Computed properties of Hf4NiPd7Pb4 (P-43m)

Hf4NiPd7Pb4 was built from HfPd2Sn (Fm-3m) by replacing 12.5% of the Pd by Ni in an ordered pattern, then replacing Sn by Pb.

Method
The geometry is from r2SCAN (our DFT code, 500 eV cutoff) under symmetry constraints. Values from the hybrid HSE06 (our DFT code) and PBEsol (our DFT code) follow a separate relaxation.

Computing times, on virtual CPUs of a shared AMD EPYC server
Method | k-points | One run
r2SCAN (our DFT code) | 5×5×5 | 1.8 min on 1 CPU
r2SCAN (VASP) | 5×5×5 | not given
PBEsol (our DFT code) | 5×5×5 | 73 s on 1 CPU
MGGAC (VASP) | 5×5×5 | not given
r2SCAN+rVV10 (our DFT code) | 5×5×5 | 60 s on 1 CPU
HSE06 (our DFT code) | 5×5×5 | 68 s on 12 CPUs
One run is the wall time to compute the 16-atom cell from scratch, at fixed geometry with those k-points, plus any analysis of its bands, orbitals and charges, which differs between methods.

A machine-learned potential finds that this structure, once disturbed, distorts and gains at least 9 meV per atom. The properties listed below are for a state with no moment on Ni. HSE06 tends to make a metal's bands too wide and its moments too large, so a GGA is often nearer to measurement. The density of states is a broadened average over interpolated bands, and can be 20% or more from the value at the Fermi level itself.

Structure
The crystal is cubic (P-43m). Its primitive cell in extended XYZ format, in Å:
16
Lattice="0 6.6134 0 0 0 6.6134 6.6134 0 0" pbc="T T T"
Ni 1.653 1.653 1.653
Pd 4.96 1.653 4.96
Pd 4.96 4.96 1.653
Pd 1.653 4.96 4.96
Pd 4.96 4.96 4.96
Pd 1.653 4.96 1.653
Pd 1.653 1.653 4.96
Pd 4.96 1.653 1.653
Pb 3.283 3.283 3.283
Pb 0.024 3.283 0.024
Pb 0.024 0.024 3.283
Pb 3.283 0.024 0.024
Hf 0.028 0.028 0.028
Hf 3.279 0.028 3.279
Hf 3.279 3.279 0.028
Hf 0.028 3.279 3.279

Properties
Property | Method and value
Formation energy (eV/atom) | r2SCAN gives −0.450, HSE06 gives −0.613, PBEsol gives −0.445
Volume per atom (Å³) | r2SCAN gives 18.08, HSE06 gives 18.01, PBEsol gives 17.77
Density of states within 0.4 eV of E_F (states/eV per atom) | r2SCAN gives 0.41, HSE06 gives 0.30, PBEsol gives 0.45

It has no band gap in r2SCAN. It has none in HSE06 either.

Stability
At 0 K, the machine-learned potential MACE-MPA-0 finds it unstable, with imaginary vibration at the zone centre (down to 43i cm⁻¹).